Relaxed structures: InGaAl2SbAs3

Hydrostatic pressure was applied to InGaAl2SbAs3. The atoms and the lattice relaxed at each pressure.

InGaAl2SbAs3 (Pm), at 1 GPa, relaxed in PBEsol (GPAW):
{"group": "Pm", "cell": {"a": 7.194, "b": 4.135, "c": 7.194, "beta": 109.38}, "sites": [["Al", "1a", 0.5011, 0, 0.497], ["Al", "1b", 0.5169, 0.5, 0.0067], ["As", "1a", 0.1316, 0, 0.3894], ["As", "1a", 0.6064, 0, 0.8662], ["As", "1b", 0.6261, 0.5, 0.3744], ["Ga", "1b", 0.9958, 0.5, 0.4885], ["In", "1a", 0.986, 0, 0.0105], ["Sb", "1b", 0.1362, 0.5, 0.8671]]}

InGaAl2SbAs3 (Pm), at 2 GPa, relaxed in PBEsol (GPAW):
{"group": "Pm", "cell": {"a": 7.158, "b": 4.114, "c": 7.159, "beta": 109.37}, "sites": [["Al", "1a", 0.5012, 0, 0.4966], ["Al", "1b", 0.5173, 0.5, 0.007], ["As", "1a", 0.1319, 0, 0.3897], ["As", "1a", 0.6055, 0, 0.8655], ["As", "1b", 0.6264, 0.5, 0.3745], ["Ga", "1b", 0.996, 0.5, 0.4886], ["In", "1a", 0.9853, 0, 0.0107], ["Sb", "1b", 0.1364, 0.5, 0.8674]]}

InGaAl2SbAs3 (Pm), at 3 GPa, relaxed in PBEsol (GPAW):
{"group": "Pm", "cell": {"a": 7.124, "b": 4.095, "c": 7.126, "beta": 109.35}, "sites": [["Al", "1a", 0.5014, 0, 0.496], ["Al", "1b", 0.5177, 0.5, 0.0071], ["As", "1a", 0.1323, 0, 0.3901], ["As", "1a", 0.6046, 0, 0.8648], ["As", "1b", 0.6267, 0.5, 0.3745], ["Ga", "1b", 0.9963, 0.5, 0.4889], ["In", "1a", 0.9846, 0, 0.0108], ["Sb", "1b", 0.1365, 0.5, 0.8678]]}
